Relaxed structures: Hf2ZrSe2Te4

A uniaxial stress strained Hf2ZrSe2Te4 along [11-20]. Positive strain is tensile. The atoms and the rest of the lattice relaxed, so that the only stress is the imposed one.

Hf2ZrSe2Te4 (P3m1), relaxed in LDA (VASP):
{"group": "P3m1", "cell": {"a": 3.779, "c": 19.116}, "sites": [["Hf", "1a", 0, 0, 0.333], ["Hf", "1a", 0, 0, 0.6584], ["Se", "1b", "1/3", "2/3", 0.0879], ["Se", "1c", "2/3", "1/3", 0.5809], ["Te", "1b", "1/3", "2/3", 0.4276], ["Te", "1b", "1/3", "2/3", 0.7546], ["Te", "1c", "2/3", "1/3", 0.2384], ["Te", "1c", "2/3", "1/3", 0.9106], ["Zr", "1a", 0, 0, 0.0086]]}

Hf2ZrSe2Te4 (P3m1), relaxed in HSE06+D3(BJ) (our DFT code):
{"group": "P3m1", "cell": {"a": 3.832, "c": 18.916}, "sites": [["Hf", "1a", 0, 0, 0.3328], ["Hf", "1a", 0, 0, 0.6592], ["Se", "1b", "1/3", "2/3", 0.087], ["Se", "1c", "2/3", "1/3", 0.581], ["Te", "1b", "1/3", "2/3", 0.4273], ["Te", "1b", "1/3", "2/3", 0.7552], ["Te", "1c", "2/3", "1/3", 0.2383], ["Te", "1c", "2/3", "1/3", 0.9111], ["Zr", "1a", 0, 0, 0.0082]]}

Hf2ZrSe2Te4 (P3m1), -1.6% uniaxial strain along [11-20], relaxed in r2SCAN+D3(BJ) (our DFT code):
{"group": "Cm", "cell": {"a": 6.786, "b": 3.844, "c": 19.834, "beta": 90.32}, "sites": [["Hf", "2a", 0.0005, 0, 0.3423], ["Hf", "2a", 0.5, 0.5, 0.667], ["Se", "2a", 0.1671, 0.5, 0.9159], ["Se", "2a", 0.3331, 0, 0.4158], ["Te", "2a", 0.1667, 0.5, 0.2507], ["Te", "2a", 0.167, 0.5, 0.577], ["Te", "2a", 0.3331, 0, 0.0839], ["Te", "2a", 0.3331, 0, 0.7569], ["Zr", "2a", 0.4995, 0.5, 0.9904]]}

Hf2ZrSe2Te4 (P3m1), -1.6% uniaxial strain along [11-20], relaxed in rVV10 (our DFT code):
{"group": "Cm", "cell": {"a": 6.845, "b": 3.877, "c": 19.89, "beta": 90.38}, "sites": [["Hf", "2a", 0.4999, 0.5, 0.3426], ["Hf", "2a", 0.5, 0.5, 0.6668], ["Se", "2a", 0.1673, 0.5, 0.9144], ["Se", "2a", 0.3329, 0, 0.4176], ["Te", "2a", 0.1662, 0.5, 0.2492], ["Te", "2a", 0.1667, 0.5, 0.5752], ["Te", "2a", 0.3333, 0, 0.7584], ["Te", "2a", 0.3339, 0, 0.0855], ["Zr", "2a", 0.4999, 0.5, 0.9902]]}

Hf2ZrSe2Te4 (P3m1), -1.6% uniaxial strain along [11-20], relaxed in HSE06+D3(BJ) (our DFT code):
{"group": "Cm", "cell": {"a": 6.651, "b": 3.77, "c": 18.964, "beta": 90.34}, "sites": [["Hf", "2a", 0.0001, 0, 0.6671], ["Hf", "2a", 0.0003, 0, 0.3408], ["Se", "2a", 0.1666, 0.5, 0.9126], ["Se", "2a", 0.3336, 0, 0.4195], ["Te", "2a", 0.1668, 0.5, 0.5721], ["Te", "2a", 0.1674, 0.5, 0.2445], ["Te", "2a", 0.3327, 0, 0.0894], ["Te", "2a", 0.3331, 0, 0.762], ["Zr", "2a", 0.4994, 0.5, 0.9919]]}

Hf2ZrSe2Te4 (P3m1), -0.8% uniaxial strain along [11-20], relaxed in r2SCAN+D3(BJ) (our DFT code):
{"group": "Cm", "cell": {"a": 6.777, "b": 3.876, "c": 19.801, "beta": 90.17}, "sites": [["Hf", "2a", 0.0005, 0, 0.3423], ["Hf", "2a", 0.4999, 0.5, 0.667], ["Se", "2a", 0.1669, 0.5, 0.9162], ["Se", "2a", 0.3332, 0, 0.4156], ["Te", "2a", 0.1665, 0.5, 0.2508], ["Te", "2a", 0.1668, 0.5, 0.5772], ["Te", "2a", 0.3332, 0, 0.7567], ["Te", "2a", 0.3333, 0, 0.0838], ["Zr", "2a", 0.4997, 0.5, 0.9905]]}

Hf2ZrSe2Te4 (P3m1), -0.8% uniaxial strain along [11-20], relaxed in rVV10 (our DFT code):
{"group": "Cm", "cell": {"a": 6.834, "b": 3.908, "c": 19.847, "beta": 90.19}, "sites": [["Hf", "2a", 0, 0, 0.3426], ["Hf", "2a", 0.5, 0.5, 0.6668], ["Se", "2a", 0.167, 0.5, 0.9146], ["Se", "2a", 0.3331, 0, 0.4174], ["Te", "2a", 0.1664, 0.5, 0.2493], ["Te", "2a", 0.1667, 0.5, 0.5753], ["Te", "2a", 0.3333, 0, 0.7582], ["Te", "2a", 0.3336, 0, 0.0855], ["Zr", "2a", 0.4999, 0.5, 0.9903]]}

Hf2ZrSe2Te4 (P3m1), -0.8% uniaxial strain along [11-20], relaxed in HSE06+D3(BJ) (our DFT code):
{"group": "Cm", "cell": {"a": 6.644, "b": 3.801, "c": 18.952, "beta": 90.17}, "sites": [["Hf", "2a", 0.0003, 0, 0.3409], ["Hf", "2a", 0.4999, 0.5, 0.6671], ["Se", "2a", 0.1667, 0.5, 0.9129], ["Se", "2a", 0.3335, 0, 0.4192], ["Te", "2a", 0.1668, 0.5, 0.5725], ["Te", "2a", 0.1669, 0.5, 0.2447], ["Te", "2a", 0.3331, 0, 0.0891], ["Te", "2a", 0.3333, 0, 0.7618], ["Zr", "2a", 0.4996, 0.5, 0.9918]]}

Hf2ZrSe2Te4 (P3m1), +0.8% uniaxial strain along [11-20], relaxed in r2SCAN+D3(BJ) (our DFT code):
{"group": "Cm", "cell": {"a": 6.756, "b": 3.938, "c": 19.736, "beta": 90.17}, "sites": [["Hf", "2a", 0.0004, 0, 0.3422], ["Hf", "2a", 0.5, 0.5, 0.667], ["Se", "2a", 0.1668, 0.5, 0.4151], ["Se", "2a", 0.3333, 0, 0.9166], ["Te", "2a", 0.1665, 0.5, 0.0836], ["Te", "2a", 0.1666, 0.5, 0.7565], ["Te", "2a", 0.3334, 0, 0.5774], ["Te", "2a", 0.3335, 0, 0.2509], ["Zr", "2a", 0.4995, 0.5, 0.9906]]}

Hf2ZrSe2Te4 (P3m1), +0.8% uniaxial strain along [11-20], relaxed in rVV10 (our DFT code):
{"group": "Cm", "cell": {"a": 6.814, "b": 3.971, "c": 19.765, "beta": 90.18}, "sites": [["Hf", "2a", 0.0003, 0, 0.3425], ["Hf", "2a", 0.5, 0.5, 0.6668], ["Se", "2a", 0.1667, 0.5, 0.417], ["Se", "2a", 0.3334, 0, 0.915], ["Te", "2a", 0.1665, 0.5, 0.0853], ["Te", "2a", 0.1666, 0.5, 0.758], ["Te", "2a", 0.3334, 0, 0.5756], ["Te", "2a", 0.3334, 0, 0.2494], ["Zr", "2a", 0.4997, 0.5, 0.9904]]}

Hf2ZrSe2Te4 (P3m1), +0.8% uniaxial strain along [11-20], relaxed in HSE06+D3(BJ) (our DFT code):
{"group": "Cm", "cell": {"a": 6.626, "b": 3.862, "c": 18.884, "beta": 90.18}, "sites": [["Hf", "2a", 0, 0, 0.6671], ["Hf", "2a", 0.0002, 0, 0.3409], ["Se", "2a", 0.1666, 0.5, 0.4188], ["Se", "2a", 0.3335, 0, 0.9133], ["Te", "2a", 0.1666, 0.5, 0.7615], ["Te", "2a", 0.1666, 0.5, 0.0889], ["Te", "2a", 0.3333, 0, 0.2449], ["Te", "2a", 0.3334, 0, 0.5727], ["Zr", "2a", 0.4997, 0.5, 0.9918]]}

Hf2ZrSe2Te4 (P3m1), +1.6% uniaxial strain along [11-20], relaxed in r2SCAN+D3(BJ) (our DFT code):
{"group": "Cm", "cell": {"a": 6.744, "b": 3.969, "c": 19.706, "beta": 90.35}, "sites": [["Hf", "2a", 0.0007, 0, 0.3422], ["Hf", "2a", 0.4999, 0.5, 0.667], ["Se", "2a", 0.1668, 0.5, 0.4149], ["Se", "2a", 0.3335, 0, 0.9169], ["Te", "2a", 0.1664, 0.5, 0.7564], ["Te", "2a", 0.1666, 0.5, 0.0835], ["Te", "2a", 0.3334, 0, 0.5775], ["Te", "2a", 0.3335, 0, 0.251], ["Zr", "2a", 0.4992, 0.5, 0.9906]]}

Hf2ZrSe2Te4 (P3m1), +1.6% uniaxial strain along [11-20], relaxed in rVV10 (our DFT code):
{"group": "Cm", "cell": {"a": 6.804, "b": 4.003, "c": 19.723, "beta": 90.35}, "sites": [["Hf", "2a", 0.0006, 0, 0.3425], ["Hf", "2a", 0.4999, 0.5, 0.6668], ["Se", "2a", 0.1668, 0.5, 0.4168], ["Se", "2a", 0.3334, 0, 0.9153], ["Te", "2a", 0.1664, 0.5, 0.0852], ["Te", "2a", 0.1665, 0.5, 0.7579], ["Te", "2a", 0.3335, 0, 0.5757], ["Te", "2a", 0.3335, 0, 0.2494], ["Zr", "2a", 0.4994, 0.5, 0.9904]]}

Hf2ZrSe2Te4 (P3m1), +1.6% uniaxial strain along [11-20], relaxed in LDA (VASP):
{"group": "Cm", "cell": {"a": 6.524, "b": 3.839, "c": 19.047, "beta": 90.36}, "sites": [["Hf", "2a", 0.4997, 0.5, 0.667], ["Hf", "2a", 0.5, 0.5, 0.3415], ["Se", "2a", 0.1657, 0.5, 0.4186], ["Se", "2a", 0.3345, 0, 0.9127], ["Te", "2a", 0.1665, 0.5, 0.7613], ["Te", "2a", 0.1672, 0.5, 0.0894], ["Te", "2a", 0.3329, 0, 0.2455], ["Te", "2a", 0.3336, 0, 0.5726], ["Zr", "2a", 0.5, 0.5, 0.9915]]}

Hf2ZrSe2Te4 (P3m1), +1.6% uniaxial strain along [11-20], relaxed in HSE06+D3(BJ) (our DFT code):
{"group": "Cm", "cell": {"a": 6.615, "b": 3.893, "c": 18.858, "beta": 90.37}, "sites": [["Hf", "2a", 0, 0, 0.6671], ["Hf", "2a", 0.0005, 0, 0.3409], ["Se", "2a", 0.1665, 0.5, 0.4186], ["Se", "2a", 0.3336, 0, 0.9135], ["Te", "2a", 0.1665, 0.5, 0.7614], ["Te", "2a", 0.1667, 0.5, 0.0888], ["Te", "2a", 0.3333, 0, 0.245], ["Te", "2a", 0.3335, 0, 0.5729], ["Zr", "2a", 0.4993, 0.5, 0.9918]]}

Hf2ZrSe2Te4 (P3m1), +1.6% uniaxial strain along [11-20], other dimensions held, relaxed in r2SCAN+D3(BJ) (our DFT code):
{"group": "Cm", "cell": {"a": 6.767, "b": 3.969, "c": 19.767, "beta": 90.0}, "sites": [["Hf", "2a", 0.0002, 0, 0.333], ["Hf", "2a", 0.4999, 0.5, 0.6577], ["Se", "2a", 0.165, 0.5, 0.5854], ["Se", "2a", 0.3351, 0, 0.0828], ["Te", "2a", 0.1653, 0.5, 0.244], ["Te", "2a", 0.1661, 0.5, 0.9169], ["Te", "2a", 0.3339, 0, 0.7486], ["Te", "2a", 0.3347, 0, 0.4221], ["Zr", "2a", 0.4998, 0.5, 0.0095]]}

Hf2ZrSe2Te4 (P3m1), +1.6% uniaxial strain along [11-20], other dimensions held, relaxed in rVV10 (our DFT code):
{"group": "Cm", "cell": {"a": 6.824, "b": 4.003, "c": 19.804, "beta": 90.0}, "sites": [["Hf", "2a", 0.0004, 0, 0.3332], ["Hf", "2a", 0.4996, 0.5, 0.6575], ["Se", "2a", 0.1648, 0.5, 0.5836], ["Se", "2a", 0.335, 0, 0.0843], ["Te", "2a", 0.1657, 0.5, 0.9152], ["Te", "2a", 0.1657, 0.5, 0.2425], ["Te", "2a", 0.3338, 0, 0.7502], ["Te", "2a", 0.3352, 0, 0.4239], ["Zr", "2a", 0.4999, 0.5, 0.0096]]}

Hf2ZrSe2Te4 (P3m1), +1.6% uniaxial strain along [11-20], other dimensions held, relaxed in HSE06+D3(BJ) (our DFT code):
{"group": "Cm", "cell": {"a": 6.637, "b": 3.893, "c": 18.912, "beta": 90.0}, "sites": [["Hf", "2a", 0.0001, 0, 0.3329], ["Hf", "2a", 0.4998, 0.5, 0.6591], ["Se", "2a", 0.1649, 0.5, 0.5817], ["Se", "2a", 0.3352, 0, 0.0861], ["Te", "2a", 0.1653, 0.5, 0.2389], ["Te", "2a", 0.1661, 0.5, 0.9116], ["Te", "2a", 0.3339, 0, 0.7546], ["Te", "2a", 0.3348, 0, 0.4268], ["Zr", "2a", 0.4999, 0.5, 0.0082]]}
